Relaxed structures: LiOH

Sheets with different numbers of (001) layers were taken from layered LiOH, stacked as in the bulk. Each sheet stands free in vacuum, and its atoms and in-plane lattice relaxed.

A sheet of LiOH (P4/nmm), 5 layers, relaxed in r2SCAN+D3(BJ):
30
Lattice="3.4885 0 0 0 3.4885 0 0 0 32.9917" pbc="T T F"
H 1.744 0 6.407
O 1.744 0 7.364
Li 0 0 8.211
Li 1.744 1.744 8.211
O 0 1.744 9.061
H 0 1.744 10.02
H 1.744 0 10.559
O 1.744 0 11.518
Li 0 0 12.363
Li 1.744 1.744 12.363
O 0 1.744 13.207
H 0 1.744 14.167
H 1.744 0 14.692
O 1.744 0 15.652
Li 0 0 16.496
Li 1.744 1.744 16.496
O 0 1.744 17.34
H 0 1.744 18.299
H 1.744 0 18.825
O 1.744 0 19.785
Li 0 0 20.629
Li 1.744 1.744 20.629
O 0 1.744 21.474
H 0 1.744 22.433
H 1.744 0 22.972
O 1.744 0 23.931
Li 0 0 24.781
Li 1.744 1.744 24.781
O 0 1.744 25.628
H 0 1.744 26.585

A sheet of LiOH (P4/nmm), 5 layers, relaxed in PBE+D3(BJ):
30
Lattice="3.5119 0 0 0 3.5119 0 0 0 32.9917" pbc="T T F"
H 1.756 0 6.391
O 1.756 0 7.356
Li 0 0 8.208
Li 1.756 1.756 8.208
O 0 1.756 9.057
H 0 1.756 10.024
H 1.756 0 10.55
O 1.756 0 11.518
Li 0 0 12.361
Li 1.756 1.756 12.361
O 0 1.756 13.204
H 0 1.756 14.172
H 1.756 0 14.685
O 1.756 0 15.653
Li 0 0 16.496
Li 1.756 1.756 16.496
O 0 1.756 17.339
H 0 1.756 18.306
H 1.756 0 18.82
O 1.756 0 19.787
Li 0 0 20.631
Li 1.756 1.756 20.631
O 0 1.756 21.474
H 0 1.756 22.441
H 1.756 0 22.968
O 1.756 0 23.935
Li 0 0 24.784
Li 1.756 1.756 24.784
O 0 1.756 25.635
H 0 1.756 26.6
